Relaxed structures: ZrSiO4

One point defect at a time was put into ZrSiO4: Zr vacancy; Si-on-Zr antisite. The perfect cell has 24 atoms. Its lattice was held, and the atoms relaxed.

A neutral Si-on-Zr antisite in ZrSiO4 (I41/a), 24-atom cell, relaxed in PBE (VASP):
24
Lattice="-2.3859 -2.3859 5.3099 2.3859 2.3859 5.3099 -4.7718 4.7718 0" pbc="T T T"
O -1.303 1.517 1.833
O -3.481 3.133 1.883
Si -0.132 2.393 2.617
Si -4.67 2.426 2.776
O 0.725 1.172 3.432
O -0.943 3.527 3.542
O -5.441 3.762 3.526
O -3.859 1.223 3.624
O -1.469 1.049 4.613
O -3.294 3.787 4.625
Si 0.136 0.248 4.728
Si -2.393 2.407 5.276
Si 2.336 2.341 5.369
Zr -0.042 4.757 5.362
O 0.964 1.412 5.921
O -3.584 1.619 6.151
O -6.019 3.093 6.227
O -1.196 3.152 6.153
O -1.271 0.807 7.278
O -3.503 4.026 7.354
Zr -4.727 2.526 7.855
Zr -0.092 2.252 7.972
O -0.796 1.206 9.846
O -4.006 3.542 9.831
